Computed properties of SnGeHfSiO8 (Imm2)

This crystal was modelled from SnGeSi2O8 (Imm2; itself made from SiO2 by substitution) by replacing 50% of the Si by Hf in an ordered pattern.

How was it computed?
PBEsol: plane-wave DFT, gave the structure
HSE06: hybrid DFT, at the PBEsol geometry
SevenNet-l3i5: machine-learned potential, relaxed for itself
r2SCAN: meta-GGA DFT, relaxed for itself

Computing times, on virtual CPUs of a shared Intel Xeon (Granite Rapids) server
Method | k-points | One run
PBEsol | 5×5×5 | 58 s on 1 CPU
r2SCAN | 5×5×5 | 37 s on 1 CPU
HSE06 | 3×3×3 | 88 s on 1 CPU
SevenNet-l3i5 | n/a | under 1 s on 1 CPU
One run is the wall time to compute the 12-atom cell from scratch, at fixed geometry with those k-points, plus any analysis of its bands, orbitals and charges, which differs between methods.

A machine-learned potential finds that this structure, once disturbed, distorts and gains at least 6 meV per atom.

Where are the atoms?
Orthorhombic, Imm2 (No. 44), with a = 6.416 Å, b = 6.523 Å, c = 5.999 Å
O 4d (0, 0.320, 0.012), 4c (0.213, 0, 0.251), 4d (0, 0.319, 0.485), 4c (0.219, 0, 0.750)
Si 2b (0, 1/2, 0.254)
Hf 2a (0, 0, 0.503)
Ge 2b (1/2, 0, 0.247)
Sn 2a (0, 0, 0.000)

Hf has 6 O at 2.04 to 2.08 Å; Si has 6 O at 1.81 to 1.87 Å; Sn has 6 O at 2.03 to 2.09 Å.

What does the calculation predict?
Property | PBEsol | HSE06 | SevenNet-l3i5 | r2SCAN
Band gap (eV) | 1.94 | 3.80 | n/a | 2.76
Formation energy (eV/atom) | −2.328 | n/a | −2.240 | −2.455
Volume per atom (Å³) | 10.46 | n/a | 10.72 | 10.40
Bulk modulus (GPa) | 231 | n/a | 218 | n/a
Harmonic-mean electron mass (m_e) | 0.303 | n/a | n/a | 0.330
Harmonic-mean hole mass (m_e) | 1.56 | n/a | n/a | 1.56
Shear modulus (GPa) | 116 | n/a | 113 | n/a

In PBEsol the gap is direct; the valence edge is mainly O p.

What is known of its stability?
At 0 K, PBEsol finds no imaginary vibration at the zone centre.